Computed properties of As2S3O2 (C2/c)

As2S3O2 was built from N2S3O2 (C2/c) by replacing N by As.

Method
VASP relaxed the cell in r2SCAN+D3(BJ), with PBE PAW potentials (O, S, As), a 520 eV cutoff, Gaussian smearing of 0.1 eV. That geometry also served for TASK (VASP). A copy was also relaxed with rev-vdW-DF2 (VASP).

Computing times, on virtual CPUs of a shared Intel Xeon server
Method | k-points | One run
r2SCAN+D3(BJ) (VASP) | 6×6×4 | not given
r2SCAN+D3(BJ) (GPAW) | 6×6×4 | 17 min on 8 CPUs
rev-vdW-DF2 (VASP) | 6×6×4 | not given
TASK (VASP) | 6×6×4 | not given
One run is the wall time to compute the 14-atom cell from scratch, at fixed geometry with those k-points, plus any analysis of its bands, orbitals and charges, which differs between methods.

The cell's proportions changed by 57% as it relaxed. A machine-learned potential finds that this structure, once disturbed, distorts and gains at least 26 meV per atom. The formation energy's elemental references include the S8 molecule. TASK is a meta-GGA for band gaps, whose exchange depends strongly on the kinetic energy density, with LDA correlation. The density of states is a broadened average over interpolated bands, and can be 20% or more from the value at the Fermi level itself.

Structure
The crystal is monoclinic (C2/c). Its primitive cell in fractional coordinates:
a, b, c = 10.295, 10.295, 5.6 Å; α, β, γ = 84.68°, 84.68°, 27.35°
As 0.0402 0.1182 0.2234
As 0.9598 0.8818 0.7766
As 0.8818 0.9598 0.2766
As 0.1182 0.0402 0.7234
O 0.7686 0.566 0.6909
O 0.2314 0.434 0.3091
O 0.434 0.2314 0.8091
O 0.566 0.7686 0.1909
S 0.6356 0.3644 0.25
S 0.3644 0.6356 0.75
S 0.8824 0.4698 0.1928
S 0.1176 0.5302 0.8072
S 0.5302 0.1176 0.3072
S 0.4698 0.8824 0.6928

Properties
Method | Formation energy (eV/atom) | Volume per atom (Å³) | Density of states within 0.4 eV of E_F (states/eV per atom)
r2SCAN+D3(BJ) | −0.277 | 19.39 | 0.25
rev-vdW-DF2 | −0.336 | 19.12 | 0.32
TASK | n/a | n/a | 0.20

It has no band gap in r2SCAN+D3(BJ), and the states at the Fermi level are mainly S p and O p. With 8×8×6 k-points in place of 6×6×4, r2SCAN+D3(BJ) gives a density of states within 0.4 eV of E_F of 0.20 states/eV per atom.